Relaxed structures: Sc5P4O

The amount of Ta in Sc5P4O was varied, by putting it in place of one Sc atom (13-fold site) in cells of 40 and 10 atoms. In each cell the atoms and the lattice relaxed.

Ta substituting for Sc (13-fold site) in Sc5P4O (I4), 5% Ta, relaxed in r2SCAN (VASP):
{"group": "I4", "cell": {"a": 11.505, "c": 10.569}, "sites": [["O", "2a", 0, 0, 0.1905], ["O", "2a", 0, 0, 0.6918], ["O", "4b", 0, 0.5, 0.445], ["P", "8c", 0.0999, 0.8082, 0.968], ["P", "8c", 0.1011, 0.8016, 0.467], ["P", "8c", 0.1011, 0.3017, 0.7177], ["P", "8c", 0.1028, 0.3028, 0.2182], ["Sc", "2a", 0, 0, 0.4986], ["Sc", "4b", 0, 0.5, 0.2509], ["Sc", "8c", 0.094, 0.8086, 0.7159], ["Sc", "8c", 0.0948, 0.3061, 0.9685], ["Sc", "8c", 0.0963, 0.803, 0.2183], ["Sc", "8c", 0.0975, 0.3088, 0.4675], ["Ta", "2a", 0, 0, 0.0064]]}

Ta substituting for Sc (13-fold site) in Sc5P4O (I4), 5% Ta, relaxed in PBEsol (VASP):
{"group": "I4", "cell": {"a": 11.363, "c": 10.431}, "sites": [["O", "2a", 0, 0, 0.1925], ["O", "2a", 0, 0, 0.6927], ["O", "4b", 0, 0.5, 0.4462], ["P", "8c", 0.1014, 0.8075, 0.9679], ["P", "8c", 0.1022, 0.8015, 0.4672], ["P", "8c", 0.1024, 0.3018, 0.718], ["P", "8c", 0.104, 0.3027, 0.2182], ["Sc", "2a", 0, 0, 0.4965], ["Sc", "4b", 0, 0.5, 0.2488], ["Sc", "8c", 0.0926, 0.8097, 0.7164], ["Sc", "8c", 0.0935, 0.3081, 0.9686], ["Sc", "8c", 0.0945, 0.8048, 0.2179], ["Sc", "8c", 0.0962, 0.3093, 0.4677], ["Ta", "2a", 0, 0, 0.004]]}

Ta substituting for Sc (13-fold site) in Sc5P4O (I4), 20% Ta, relaxed in r2SCAN (VASP):
{"group": "I4", "cell": {"a": 8.07, "c": 5.315}, "sites": [["O", "2a", 0, 0, 0.3749], ["P", "8c", 0.0949, 0.2919, 0.9357], ["Sc", "8c", 0.0977, 0.295, 0.4353], ["Ta", "2a", 0, 0, 0.0129]]}

Ta substituting for Sc (13-fold site) in Sc5P4O (I4), 20% Ta, relaxed in PBEsol (VASP):
{"group": "I4", "cell": {"a": 7.967, "c": 5.24}, "sites": [["O", "2a", 0, 0, 0.3797], ["P", "8c", 0.0934, 0.2946, 0.936], ["Sc", "8c", 0.0964, 0.289, 0.4355], ["Ta", "2a", 0, 0, 0.0059]]}
